TiRh4Zn2Al (P4/mmm)

The starting structure is a calculated one from the Open Quantum Materials Database.

Method
Our DFT code relaxed the cell in r2SCAN, with our DFT code's soft PAW datasets, plane waves to 500 eV, Gaussian smearing of 0.1 eV. A copy was also relaxed with PBEsol (our DFT code) and the machine-learned potential PET-OMat-S.

Computing times, on virtual CPUs of a shared AMD EPYC server
Method | k-points | One run
r2SCAN (our DFT code) | 10×10×7 | 57 s on 1 CPU
PBEsol (our DFT code) | 10×10×7 | 32 s on 1 CPU
MS-PBEl (VASP) | 10×10×7 | not given
r2SCAN+D3(BJ) (our DFT code) | 10×10×7 | 36 s on 1 CPU
HSE06 (our DFT code) | 8×8×6 | 47 s on 6 CPUs
PET-OMat-S | n/a | under 1 s on 1 CPU
PBEsol+DMFT (w2dynamics) | 10×10×8 | not given
One run is the wall time to compute the 8-atom cell from scratch, at fixed geometry with those k-points, plus any analysis of its bands, orbitals and charges, which differs between methods. DMFT's k-points and times are for primitive cells, which can have fewer atoms, and one run covers its bands and all the iterations of its loop.

The resistivity is only the part that phonons cause in a perfect, ordered crystal, by the Boltzmann equation with harmonic phonons and no thermal expansion. In tests, half of 74 compounds measured 1.1 to 2 times r2SCAN's value, or 1.2 to 2.1 times PBEsol's, in part from their defects. A quarter measured more, carbides often several times as much, and a few about a third less than was computed. The mean over directions is the inverse of the mean conductivity, and is near a polycrystal's value. The density of states is a broadened average over interpolated bands, and can be 20% or more from the value at the Fermi level itself.

Structure
The crystal is tetragonal, P4/mmm (No. 123), with a = 4.231 Å, c = 6.034 Å. Its sites are Al 1d (1/2, 1/2, 1/2); Ti 1a (0, 0, 0); Zn 1b (0, 0, 1/2), 1c (1/2, 1/2, 0); Rh 4i (0, 1/2, 0.254).

Properties
Property | Method and value
Formation energy (eV/atom) | r2SCAN gives −0.869, PBEsol gives −0.797, PET-OMat-S gives −0.780
Volume per atom (Å³) | r2SCAN gives 13.50, PBEsol gives 13.35, PET-OMat-S gives 13.90
Resistivity from phonons at 300 K (mean over directions), in μΩ cm | r2SCAN gives 6.53, PBEsol gives 6.92
Bulk modulus (GPa) | PBEsol gives 213, PET-OMat-S gives 186
Density of states at E_F (states/eV per atom) | r2SCAN gives 0.21, PBEsol gives 0.22

It has no band gap in r2SCAN. It has none in HSE06 either. Dynamical mean-field theory (PBEsol+DMFT in w2dynamics; U = 4.5 eV and J = 0.67 eV on Rh d; U = 3.7 eV and J = 0.57 eV on Ti d) describes the paramagnet at 600 K. Such results depend on U and J. The paramagnet is a Fermi liquid. It has a mass enhancement of 1.1 and no large unscreened d moment.

Stability
At 0 K, r2SCAN finds no imaginary vibration in a supercell of 144 atoms.